Crystal record: CoP2O6 (P42/mnm)

This crystal was derived from CoSb2O6 (P42/mnm) by replacing Sb by P.

VASP relaxed the cell in PBEsol, with PBE PAW potentials (O, P, Co), a 520 eV cutoff, Gaussian smearing of 0.1 eV. That geometry also served for PBE+U (GPAW; U = 3.3 eV on Co 3d). A copy was also relaxed with the machine-learned potential MACE-MPA-0.

Computing times, on virtual CPUs of a shared server
Method | k-points | One run
PBEsol (VASP) | 6×6×3 | not given
PBE+U (GPAW) | 6×6×3 | 9 min on 2 CPUs
rSCAN (VASP) | 6×6×3 | not given
MACE-MPA-0 | n/a | 1.7 s on 1 CPU
One run is the wall time to compute the 18-atom cell from scratch, at fixed geometry with those k-points, plus any analysis of its bands, orbitals and charges, which differs between methods.

A machine-learned potential finds that this structure, once disturbed, distorts and gains at least 227 meV per atom. The formation energy's elemental references include orthorhombic P. Bulk CoP2O6 was computed with parallel spins. At its relaxed geometry under PBEsol, one antiparallel start ends within 15 meV per magnetic atom, so the true order is left open.

The crystal is tetragonal (P42/mnm). Its primitive cell in fractional coordinates:
a, b, c = 4.249, 4.249, 8.099 Å; α, β, γ = 90°, 90°, 90°
O 0.2915 0.2915 0.3151
O 0.2085 0.7915 0.8151
O 0.7085 0.7085 0.3151
O 0.7915 0.2085 0.8151
O 0.7915 0.2085 0.1849
O 0.7085 0.7085 0.6849
O 0.2085 0.7915 0.1849
O 0.2915 0.2915 0.6849
O 0.3235 0.3235 0
O 0.1765 0.8235 0.5
O 0.6765 0.6765 0
O 0.8235 0.1765 0.5
Co 0 0 0
Co 0.5 0.5 0.5
P 0 0 0.33
P 0.5 0.5 0.83
P 0.5 0.5 0.17
P 0 0 0.67

At 0 K, MACE-MPA-0 finds it unstable, with imaginary vibration in a supercell of 72 atoms (down to 53i cm⁻¹).

Method | Band gap (eV) | Formation energy (eV/atom) | Spin moment per atom (μB) | Volume per atom (Å³)
PBEsol | 0.11 | −1.579 | 0.33 | 8.12
PBE+U | 1.69 | n/a | 0.33 | n/a
MACE-MPA-0 | n/a | n/a | n/a | 8.63

The PBEsol gap is so narrow that the bands may be crossed or inverted.